Relaxed structures: CrFeAlSb

A uniaxial stress strained CrFeAlSb along [001]. Positive strain is tensile. Indices refer to the conventional cell of the ordered crystal (P21). The atoms and the rest of the lattice relaxed, so that the only stress is the imposed one.

CrFeAlSb (P21), spin-polarized, relaxed in PBE:
{"group": "P2_1", "cell": {"a": 4.917, "b": 5.055, "c": 4.946, "beta": 90.37}, "sites": [["Al", "2a", 0.1513, 0.346, 0.4066], ["Cr", "2a", 0.3507, 0.862, 0.389], ["Fe", "2a", 0.1505, 0.1402, 0.864], ["Sb", "2a", 0.3231, 0.6518, 0.8983]]}

CrFeAlSb (P21), -2% uniaxial strain along [001], spin-polarized, relaxed in PBE:
{"group": "P2_1", "cell": {"a": 4.846, "b": 5.079, "c": 4.953, "beta": 90.67}, "sites": [["Al", "2a", 0.4051, 0.6547, 0.1505], ["Cr", "2a", 0.3905, 0.1329, 0.3486], ["Fe", "2a", 0.1308, 0.362, 0.847], ["Sb", "2a", 0.1004, 0.8503, 0.6774]]}

CrFeAlSb (P21), -1% uniaxial strain along [001], spin-polarized, relaxed in PBE:
{"group": "P2_1", "cell": {"a": 4.896, "b": 5.066, "c": 4.933, "beta": 90.5}, "sites": [["Al", "2a", 0.4057, 0.6544, 0.1511], ["Cr", "2a", 0.3896, 0.1356, 0.3496], ["Fe", "2a", 0.1336, 0.3609, 0.8482], ["Sb", "2a", 0.1012, 0.8491, 0.6771]]}

CrFeAlSb (P21), +1% uniaxial strain along [001], spin-polarized, relaxed in PBE:
{"group": "P2_1", "cell": {"a": 4.9, "b": 5.044, "c": 4.995, "beta": 90.19}, "sites": [["Al", "2a", 0.1516, 0.3464, 0.4076], ["Cr", "2a", 0.3519, 0.8597, 0.3884], ["Fe", "2a", 0.1494, 0.1411, 0.8613], ["Sb", "2a", 0.3232, 0.6528, 0.8979]]}

CrFeAlSb (P21), +2% uniaxial strain along [001], spin-polarized, relaxed in PBE:
{"group": "P2_1", "cell": {"a": 4.883, "b": 5.034, "c": 5.044, "beta": 90.01}, "sites": [["Al", "2a", 0.1517, 0.8468, 0.4085], ["Cr", "2a", 0.3532, 0.3575, 0.388], ["Fe", "2a", 0.1485, 0.642, 0.8584], ["Sb", "2a", 0.3233, 0.1537, 0.8977]]}

CrFeAlSb (P21), +2% uniaxial strain along [001], other dimensions held, spin-polarized, relaxed in PBE:
{"group": "P2_1", "cell": {"a": 4.917, "b": 5.054, "c": 5.044, "beta": 90.38}, "sites": [["Al", "2a", 0.1512, 0.3465, 0.4092], ["Cr", "2a", 0.3523, 0.8588, 0.3876], ["Fe", "2a", 0.1472, 0.1414, 0.8602], ["Sb", "2a", 0.3234, 0.6533, 0.8975]]}
